Relaxed structures: Mn2PAs

In Mn2PAs, every P atom was replaced by N, Sb or Bi. Each began in the structure of Mn2PAs, and the atoms and the lattice relaxed within its symmetry.

Mn2PAs (P-6m2), spin-polarized, unstable to distortion according to a learned potential, relaxed in PBEsol (GPAW):
{"group": "P-6m2", "cell": {"a": 3.416, "c": 5.384}, "sites": [["As", "1c", "1/3", "2/3", 0], ["Mn", "2g", 0, 0, 0.264], ["P", "1f", "2/3", "1/3", 0.5]]}

Mn2PAs (P-6m2), spin-polarized, unstable to distortion according to a learned potential, relaxed in RPBE (VASP) (doubtful):
{"group": "P-6m2", "cell": {"a": 3.534, "c": 5.567}, "sites": [["As", "1c", "1/3", "2/3", 0], ["Mn", "2g", 0, 0, 0.265], ["P", "1f", "2/3", "1/3", 0.5]]}

Mn2PAs (P-6m2), spin-polarized, unstable to distortion according to a learned potential, relaxed in LDA (CP2K):
{"group": "P-6m2", "cell": {"a": 3.403, "c": 5.316}, "sites": [["As", "1c", "1/3", "2/3", 0], ["Mn", "2g", 0, 0, 0.264], ["P", "1f", "2/3", "1/3", 0.5]]}

Mn2NAs (P-6m2), spin-polarized, relaxed in RPBE (VASP) (doubtful):
{"group": "P-6m2", "cell": {"a": 2.929, "c": 6.104}, "sites": [["As", "1c", "1/3", "2/3", 0], ["Mn", "2g", 0, 0, 0.307], ["N", "1f", "2/3", "1/3", 0.5]]}

Mn2NAs (P-6m2), spin-polarized, relaxed in LDA (CP2K):
{"group": "P-6m2", "cell": {"a": 2.798, "c": 5.944}, "sites": [["As", "1c", "1/3", "2/3", 0], ["Mn", "2g", 0, 0, 0.3062], ["N", "1f", "2/3", "1/3", 0.5]]}

Mn2SbAs (P-6m2), spin-polarized, relaxed in PBEsol (GPAW):
{"group": "P-6m2", "cell": {"a": 3.744, "c": 5.56}, "sites": [["As", "1c", "1/3", "2/3", 0], ["Mn", "2g", 0, 0, 0.2295], ["Sb", "1f", "2/3", "1/3", 0.5]]}

Mn2SbAs (P-6m2), spin-polarized, relaxed in RPBE (VASP):
{"group": "P-6m2", "cell": {"a": 3.923, "c": 5.745}, "sites": [["As", "1c", "1/3", "2/3", 0], ["Mn", "2g", 0, 0, 0.2334], ["Sb", "1f", "2/3", "1/3", 0.5]]}

Mn2SbAs (P-6m2), spin-polarized, relaxed in LDA (CP2K):
{"group": "P-6m2", "cell": {"a": 3.74, "c": 5.499}, "sites": [["As", "1c", "1/3", "2/3", 0], ["Mn", "2g", 0, 0, 0.2295], ["Sb", "1f", "2/3", "1/3", 0.5]]}

Mn2BiAs (P-6m2), spin-polarized, relaxed in RPBE (VASP):
{"group": "P-6m2", "cell": {"a": 3.958, "c": 6.1}, "sites": [["As", "1c", "1/3", "2/3", 0], ["Bi", "1f", "2/3", "1/3", 0.5], ["Mn", "2g", 0, 0, 0.2201]]}

Mn2BiAs (P-6m2), spin-polarized, relaxed in LDA (CP2K):
{"group": "P-6m2", "cell": {"a": 3.783, "c": 5.787}, "sites": [["As", "1c", "1/3", "2/3", 0], ["Bi", "1f", "2/3", "1/3", 0.5], ["Mn", "2g", 0, 0, 0.2177]]}
